Relaxed structures: NiPS3

In a sheet of NiPS3, a fraction x of the S atoms was replaced by Se. Every composition used one cell of 10 atoms with 6 of these sites, and the atoms and the in-plane lattice relaxed.

A sheet of NiPS3, spin-polarized, not the ground state, relaxed in PBE:
10
Lattice="5.8388 -0.0022 0 -2.9175 5.0577 0 0 0 16.0277" pbc="T T F"
S 3.825 -0.001 6.487
S 1.008 1.744 6.487
S -1.911 3.313 6.487
P 0 0 6.927
Ni 2.92 1.684 8.014
Ni 0.001 3.371 8.014
P 0 0 9.1
S 2.014 -0.001 9.541
S -1.006 1.745 9.541
S 1.914 3.312 9.541

A sheet of NiPSeS2, spin-polarized, not the ground state, relaxed in PBE:
10
Lattice="5.9627 -0.0217 0 -2.9962 5.1553 0 0 0 16.1089" pbc="T T F"
Se -1.933 3.353 6.409
S 3.905 0.005 6.554
S 1.026 1.787 6.563
P -0.027 0.055 6.963
Ni 2.986 1.698 8.054
Ni 0.031 3.406 8.054
P 2.905 5.129 9.146
S 1.93 3.353 9.546
S 4.912 1.747 9.555
Se -0.904 5.134 9.7

A sheet of NiPSe2S, spin-polarized, not the ground state, relaxed in PBE:
10
Lattice="6.055 0.0152 0 -3.0104 5.2537 0 0 0 16.1677" pbc="T T F"
Se 1.07 1.852 6.47
Se 4.097 3.406 6.477
S 0.934 5.25 6.62
P 2.973 5.265 6.986
Ni 3.083 1.733 8.084
Ni 0.021 3.502 8.084
P -0.032 0.064 9.181
S -1.038 1.838 9.548
Se 2.14 0.019 9.691
Se 1.975 3.417 9.697

A sheet of Ni2P2Se5S, spin-polarized, not the ground state, relaxed in PBE:
10
Lattice="6.133 -0.0211 0 -3.0807 5.3031 0 0 0 16.1971" pbc="T T F"
Se 3.941 0 6.521
Se 1.095 1.896 6.528
Se -1.968 3.414 6.521
P 0.001 0.001 6.98
Ni 3.051 1.783 8.139
Ni 0.021 3.534 8.139
P 3.016 5.22 9.182
S 1.997 3.456 9.561
Se 5.045 1.825 9.707
Se -0.938 5.283 9.707

A sheet of NiPSe3, spin-polarized, not the ground state, relaxed in PBE:
10
Lattice="6.1793 -0.0023 0 -3.0876 5.3526 0 0 0 16.2265" pbc="T T F"
Se 3.986 -0.002 6.539
Se 1.097 1.899 6.539
Se -1.992 3.453 6.539
P 0 0 7.009
Ni 3.09 1.783 8.113
Ni 0.001 3.568 8.113
P 0 0 9.217
Se 2.193 -0.001 9.688
Se -1.096 1.9 9.688
Se 1.994 3.451 9.688
